Relaxed structures: Ru9Ir

The amount of Au in Ru9Ir was varied, by putting it in place of one Ru atom (site 3 of 5) in cells of 40 and 10 atoms. In each cell the atoms and the lattice relaxed.

Ru9Ir (P-6m2), relaxed in HSE06:
{"group": "P-6m2", "cell": {"a": 2.687, "c": 21.217}, "sites": [["Ir", "1f", "2/3", "1/3", 0.5], ["Ru", "1c", "1/3", "2/3", 0], ["Ru", "2h", "1/3", "2/3", 0.1996], ["Ru", "2h", "1/3", "2/3", 0.3977], ["Ru", "2i", "2/3", "1/3", 0.0995], ["Ru", "2i", "2/3", "1/3", 0.2992]]}

Au substituting for Ru (site 3 of 5) in Ru9Ir (P-6m2), 2.78% Au, relaxed in r2SCAN:
{"group": "P3m1", "cell": {"a": 5.42, "c": 21.461}, "sites": [["Au", "1a", 0, 0, 0.1991], ["Ir", "1c", "2/3", "1/3", 0.5003], ["Ir", "3d", 0.1666, 0.3331, 0.5009], ["Ru", "1a", 0, 0, 0.3989], ["Ru", "1a", 0, 0, 0.6026], ["Ru", "1a", 0, 0, 0.8005], ["Ru", "1a", 0, 0, 0.9989], ["Ru", "1c", "2/3", "1/3", 0.0994], ["Ru", "1c", "2/3", "1/3", 0.2993], ["Ru", "1c", "2/3", "1/3", 0.7011], ["Ru", "1c", "2/3", "1/3", 0.9001], ["Ru", "3d", 0, 0.5, 0.7999], ["Ru", "3d", 0.0017, 0.5009, 0.1995], ["Ru", "3d", 0.1665, 0.333, 0.701], ["Ru", "3d", 0.1668, 0.3335, 0.8997], ["Ru", "3d", 0.168, 0.336, 0.3024], ["Ru", "3d", 0.1685, 0.337, 0.096], ["Ru", "3d", 0.5002, 0.0004, 0.603], ["Ru", "3d", 0.5005, 0.0011, 0.9988], ["Ru", "3d", 0.5006, 0.0013, 0.3988]]}

Au substituting for Ru (site 3 of 5) in Ru9Ir (P-6m2), 2.78% Au, relaxed in PBEsol:
{"group": "P3m1", "cell": {"a": 5.395, "c": 21.38}, "sites": [["Au", "1a", 0, 0, 0.1992], ["Ir", "1c", "2/3", "1/3", 0.5003], ["Ir", "3d", 0.1665, 0.3331, 0.5008], ["Ru", "1a", 0, 0, 0.3989], ["Ru", "1a", 0, 0, 0.6025], ["Ru", "1a", 0, 0, 0.8004], ["Ru", "1a", 0, 0, 0.999], ["Ru", "1c", "2/3", "1/3", 0.0993], ["Ru", "1c", "2/3", "1/3", 0.2993], ["Ru", "1c", "2/3", "1/3", 0.7011], ["Ru", "1c", "2/3", "1/3", 0.9001], ["Ru", "3d", 0, 0.5, 0.8], ["Ru", "3d", 0.0014, 0.5007, 0.1995], ["Ru", "3d", 0.1666, 0.3331, 0.701], ["Ru", "3d", 0.1667, 0.3335, 0.8997], ["Ru", "3d", 0.168, 0.336, 0.3022], ["Ru", "3d", 0.1684, 0.3369, 0.0962], ["Ru", "3d", 0.5002, 0.0003, 0.6029], ["Ru", "3d", 0.5005, 0.001, 0.9989], ["Ru", "3d", 0.5006, 0.0011, 0.3989]]}

Au substituting for Ru (site 3 of 5) in Ru9Ir (P-6m2), 2.78% Au, relaxed in HSE06:
{"group": "P3m1", "cell": {"a": 5.383, "c": 21.297}, "sites": [["Au", "1a", 0, 0, 0.199], ["Ir", "1c", "2/3", "1/3", 0.5003], ["Ir", "3d", 0.1665, 0.3331, 0.5009], ["Ru", "1a", 0, 0, 0.3986], ["Ru", "1a", 0, 0, 0.6029], ["Ru", "1a", 0, 0, 0.8005], ["Ru", "1a", 0, 0, 0.9988], ["Ru", "1c", "2/3", "1/3", 0.0993], ["Ru", "1c", "2/3", "1/3", 0.299], ["Ru", "1c", "2/3", "1/3", 0.7013], ["Ru", "1c", "2/3", "1/3", 0.9004], ["Ru", "3d", 0.0018, 0.5009, 0.1996], ["Ru", "3d", 0.1664, 0.3328, 0.7011], ["Ru", "3d", 0.1668, 0.3337, 0.8998], ["Ru", "3d", 0.168, 0.3361, 0.3025], ["Ru", "3d", 0.1686, 0.3373, 0.0955], ["Ru", "3d", 0.5, 0, 0.7997], ["Ru", "3d", 0.5004, 0.0007, 0.6034], ["Ru", "3d", 0.5005, 0.0009, 0.9987], ["Ru", "3d", 0.5008, 0.0015, 0.3986]]}

Au substituting for Ru (site 3 of 5) in Ru9Ir (P-6m2), 11.1% Au, relaxed in r2SCAN:
10
Lattice="2.7216 0 0 -1.3608 2.357 0 0 0 21.7886" pbc="T T T"
Ru 1.361 0.786 1.909
Au 0 1.571 4.338
Ru 1.361 0.786 6.767
Ru 0 1.571 8.792
Ir 1.361 0.786 10.992
Ru 0 1.571 13.182
Ru 1.361 0.786 15.277
Ru 0 1.571 17.393
Ru 1.361 0.786 19.527
Ru 0 1.571 21.66

Au substituting for Ru (site 3 of 5) in Ru9Ir (P-6m2), 11.1% Au, relaxed in PBEsol:
10
Lattice="2.7094 0 0 -1.3547 2.3464 0 0 0 21.6649" pbc="T T T"
Ru 1.355 0.782 1.92
Au 0 1.564 4.313
Ru 1.355 0.782 6.707
Ru 0 1.564 8.732
Ir 1.355 0.782 10.919
Ru 0 1.564 13.101
Ru 1.355 0.782 15.19
Ru 0 1.564 17.3
Ru 1.355 0.782 19.425
Ru 0 1.564 21.549

Au substituting for Ru (site 3 of 5) in Ru9Ir (P-6m2), 11.1% Au, relaxed in HSE06:
10
Lattice="2.7059 0 0 -1.3529 2.3433 0 0 0 21.6271" pbc="T T T"
Ru 1.353 0.781 1.883
Au 0 1.562 4.311
Ru 1.353 0.781 6.74
Ru 0 1.562 8.735
Ir 1.353 0.781 10.916
Ru 0 1.562 13.076
Ru 1.353 0.781 15.159
Ru 0 1.562 17.249
Ru 1.353 0.781 19.386
Ru 0 1.562 21.493
